Relaxed structures: Zr3TiN4

Shear strain was applied to Zr3TiN4 between [1-100] and [0001]. The strain is the decrease of the right angle between them, in hundredths of a radian. Indices refer to the conventional cell of the ordered crystal (R-3m). On the cubic axes of the simpler crystal in which Ti and Zr aren't told apart, [0001] is of the type <111> and [1-100] is of the type <211>. Only the atoms relaxed in the strained cells.

Zr3TiN4 (R-3m), relaxed in PBE (Quantum ESPRESSO):
{"group": "R-3m", "cell": {"a": 3.197, "c": 31.192}, "sites": [["N", "6c", 0, 0, 0.1235], ["N", "6c", 0, 0, 0.3712], ["Ti", "3a", 0, 0, 0], ["Zr", "3b", 0, 0, 0.5], ["Zr", "6c", 0, 0, 0.253]]}

Zr3TiN4 (R-3m), +1.8% shear strain between [1-100] and [0001], relaxed in PBE (Quantum ESPRESSO):
{"group": "C2/m", "cell": {"a": 5.537, "b": 3.197, "c": 10.527, "beta": 99.06}, "sites": [["N", "4i", 0.1237, 0, 0.3704], ["N", "4i", 0.1279, 0.5, 0.8865], ["Ti", "2a", 0, 0, 0], ["Zr", "2d", 0, 0.5, 0.5], ["Zr", "4i", 0.2475, 0.5, 0.2411]]}

Zr3TiN4 (R-3m), +3.6% shear strain between [1-100] and [0001], relaxed in PBE (Quantum ESPRESSO):
{"group": "C2/m", "cell": {"a": 5.538, "b": 3.197, "c": 10.496, "beta": 98.06}, "sites": [["N", "4i", 0.124, 0, 0.3704], ["N", "4i", 0.127, 0.5, 0.8864], ["Ti", "2a", 0, 0, 0], ["Zr", "2d", 0, 0.5, 0.5], ["Zr", "4i", 0.248, 0.5, 0.2411]]}

Zr3TiN4 (R-3m), +5.4% shear strain between [1-100] and [0001], relaxed in PBE (Quantum ESPRESSO):
{"group": "C2/m", "cell": {"a": 5.539, "b": 3.197, "c": 10.465, "beta": 97.05}, "sites": [["N", "4i", 0.1243, 0, 0.3704], ["N", "4i", 0.1261, 0.5, 0.8864], ["Ti", "2a", 0, 0, 0], ["Zr", "2d", 0, 0.5, 0.5], ["Zr", "4i", 0.2484, 0.5, 0.2412]]}
